Relaxed structures: W3Mo2

Films of W3Mo2 with (0001) faces were cut to different thicknesses. Each has the bulk's composition, and bare surfaces. Indices refer to the conventional cell of the ordered crystal (R-3m). On the cubic axes of the simpler crystal in which Mo and W aren't told apart, (0001) is of the type {111}. The in-plane lattice was held at the bulk's, and all atoms relaxed.

W3Mo2 (R-3m), relaxed in r2SCAN (VASP):
{"group": "R-3m", "cell": {"a": 4.478, "c": 13.702}, "sites": [["Mo", "6c", 0, 0, 0.4001], ["W", "3a", 0, 0, 0], ["W", "6c", 0, 0, 0.2002]]}

The (0001) surface of W3Mo2 (R-3m), 4.5 Å film, relaxed in r2SCAN (VASP):
5
Lattice="4.4779 0 0 -2.239 3.878 0 0 0 16.6257" pbc="T T F"
W 0 0 6.776
Mo 0 2.585 7.446
W 2.239 1.293 8.313
Mo 0 0 9.18
W 0 2.585 9.85

The (0001) surface of W3Mo2 (R-3m), 4.5 Å film, relaxed in PBEsol (Quantum ESPRESSO):
5
Lattice="4.4452 0 0 -2.2226 3.8497 0 0 0 16.6257" pbc="T T F"
W 0 0 6.778
Mo 0 2.566 7.453
W 2.223 1.283 8.313
Mo 0 0 9.173
W 0 2.566 9.848

The (0001) surface of W3Mo2 (R-3m), 9.1 Å film, relaxed in r2SCAN (VASP):
10
Lattice="4.4779 0 0 -2.239 3.878 0 0 0 21.1656" pbc="T T F"
W 0 0 6.776
Mo 0 2.585 7.447
W 2.239 1.293 8.122
Mo 0 0 9.23
W 0 2.585 10.073
W 2.239 1.293 11.092
Mo 0 0 11.936
W 0 2.585 13.044
Mo 2.239 1.293 13.718
W 0 0 14.389

The (0001) surface of W3Mo2 (R-3m), 9.1 Å film, relaxed in PBEsol (Quantum ESPRESSO):
10
Lattice="4.4452 0 0 -2.2226 3.8497 0 0 0 21.1656" pbc="T T F"
W 0 0 6.796
Mo 0 2.566 7.466
W 2.223 1.283 8.14
Mo 0 0 9.244
W 0 2.566 10.08
W 2.223 1.283 11.086
Mo 0 0 11.921
W 0 2.566 13.026
Mo 2.223 1.283 13.699
W 0 0 14.37

The (0001) surface of W3Mo2 (R-3m), 13.6 Å film, relaxed in r2SCAN (VASP):
15
Lattice="4.4779 0 0 -2.239 3.878 0 0 0 25.7055" pbc="T T F"
W 0 0 6.767
Mo 0 2.585 7.44
W 2.239 1.293 8.112
Mo 0 0 9.228
W 0 2.585 10.087
W 2.239 1.293 11.034
Mo 0 0 11.948
W 0 2.585 12.853
Mo 2.239 1.293 13.757
W 0 0 14.671
W 0 2.585 15.619
Mo 2.239 1.293 16.477
W 0 0 17.594
Mo 0 2.585 18.266
W 2.239 1.293 18.939

The (0001) surface of W3Mo2 (R-3m), 13.6 Å film, relaxed in PBEsol (Quantum ESPRESSO):
15
Lattice="4.4452 0 0 -2.2226 3.8497 0 0 0 25.7055" pbc="T T F"
W 0 0 6.802
Mo 0 2.566 7.475
W 2.223 1.283 8.146
Mo 0 0 9.258
W 0 2.566 10.104
W 2.223 1.283 11.045
Mo 0 0 11.952
W 0 2.566 12.853
Mo 2.223 1.283 13.753
W 0 0 14.66
W 0 2.566 15.601
Mo 2.223 1.283 16.448
W 0 0 17.56
Mo 0 2.566 18.23
W 2.223 1.283 18.904
